Relaxed structures: WMo4Al

In WMo4Al, a fraction x of the Al atoms was replaced by Ni. Every composition used one cell of 12 atoms with 2 of these sites, and the atoms and the lattice relaxed.

WMo4Al (P-1), relaxed in r2SCAN:
{"group": "P-1", "cell": {"a": 3.145, "b": 5.19, "c": 6.315, "alpha": 72.14, "beta": 89.97, "gamma": 72.39}, "sites": [["Al", "1b", 0, 0, 0.5], ["Mo", "2i", 0.3255, 0.3487, 0.6667], ["Mo", "2i", 0.3322, 0.3366, 0.1616], ["W", "1a", 0, 0, 0]]}

WMo4Al (P-1), relaxed in PBEsol:
{"group": "P-1", "cell": {"a": 3.127, "b": 5.159, "c": 6.277, "alpha": 72.18, "beta": 89.99, "gamma": 72.38}, "sites": [["Al", "1b", 0, 0, 0.5], ["Mo", "2i", 0.3258, 0.3483, 0.6666], ["Mo", "2i", 0.3321, 0.3364, 0.1619], ["W", "1a", 0, 0, 0]]}

WMo4Al (P-1), relaxed in HSE06:
{"group": "P-1", "cell": {"a": 3.132, "b": 5.174, "c": 6.291, "alpha": 72.06, "beta": 89.97, "gamma": 72.4}, "sites": [["Al", "1b", 0, 0, 0.5], ["Mo", "2i", 0.3249, 0.35, 0.6669], ["Mo", "2i", 0.3315, 0.3379, 0.1612], ["W", "1a", 0, 0, 0]]}

WMo4Al (P-1), relaxed in HISS:
{"group": "P-1", "cell": {"a": 3.127, "b": 5.164, "c": 6.28, "alpha": 72.03, "beta": 89.97, "gamma": 72.38}, "sites": [["Al", "1b", 0, 0, 0.5], ["Mo", "2i", 0.3246, 0.3506, 0.6667], ["Mo", "2i", 0.3309, 0.3385, 0.1608], ["W", "1a", 0, 0, 0]]}

W2Mo8AlNi (P-1), relaxed in PBEsol:
{"group": "P-1", "cell": {"a": 5.102, "b": 6.273, "c": 6.761, "alpha": 103.5, "beta": 109.65, "gamma": 107.88}, "sites": [["Al", "1h", 0.5, 0.5, 0.5], ["Mo", "2i", 0.01, 0.9216, 0.6675], ["Mo", "2i", 0.0127, 0.4174, 0.6645], ["Mo", "2i", 0.496, 0.1623, 0.1647], ["Mo", "2i", 0.4974, 0.6701, 0.1673], ["Ni", "1f", 0.5, 0, 0.5], ["W", "2i", 0.0049, 0.2524, 0.0042]]}

W2Mo8AlNi (P-1), relaxed in HSE06:
{"group": "P-1", "cell": {"a": 5.116, "b": 6.272, "c": 6.784, "alpha": 103.47, "beta": 109.68, "gamma": 107.84}, "sites": [["Al", "1h", 0.5, 0.5, 0.5], ["Mo", "2i", 0.0082, 0.9222, 0.6673], ["Mo", "2i", 0.0136, 0.4167, 0.6639], ["Mo", "2i", 0.4974, 0.1623, 0.1646], ["Mo", "2i", 0.4996, 0.3285, 0.8318], ["Ni", "1f", 0.5, 0, 0.5], ["W", "2i", 0.0071, 0.2533, 0.0068]]}

W2Mo8AlNi (P-1), relaxed in HISS:
{"group": "P-1", "cell": {"a": 5.103, "b": 6.262, "c": 6.771, "alpha": 103.4, "beta": 109.64, "gamma": 107.91}, "sites": [["Al", "1h", 0.5, 0.5, 0.5], ["Mo", "2i", 0.0084, 0.9225, 0.667], ["Mo", "2i", 0.0145, 0.4167, 0.6641], ["Mo", "2i", 0.4979, 0.1629, 0.1648], ["Mo", "2i", 0.4984, 0.3275, 0.8311], ["Ni", "1f", 0.5, 0, 0.5], ["W", "2i", 0.0073, 0.2532, 0.007]]}

WMo4Ni (P-1), relaxed in r2SCAN:
{"group": "P-1", "cell": {"a": 3.173, "b": 5.058, "c": 6.19, "alpha": 106.7, "beta": 90.04, "gamma": 108.27}, "sites": [["Mo", "2i", 0.3284, 0.6566, 0.6668], ["Mo", "2i", 0.3372, 0.674, 0.1741], ["Ni", "1b", 0, 0, 0.5], ["W", "1a", 0, 0, 0]]}

WMo4Ni (P-1), relaxed in PBEsol:
{"group": "P-1", "cell": {"a": 3.157, "b": 5.03, "c": 6.15, "alpha": 106.76, "beta": 90.06, "gamma": 108.28}, "sites": [["Mo", "2i", 0.3283, 0.6565, 0.6669], ["Mo", "2i", 0.3372, 0.6744, 0.1736], ["Ni", "1b", 0, 0, 0.5], ["W", "1a", 0, 0, 0]]}

WMo4Ni (P-1), relaxed in HISS:
{"group": "P-1", "cell": {"a": 3.147, "b": 5.017, "c": 6.165, "alpha": 73.73, "beta": 89.89, "gamma": 71.73}, "sites": [["Mo", "2i", 0.3289, 0.3421, 0.6658], ["Mo", "2i", 0.3385, 0.3263, 0.177], ["Ni", "1b", 0, 0, 0.5], ["W", "1a", 0, 0, 0]]}
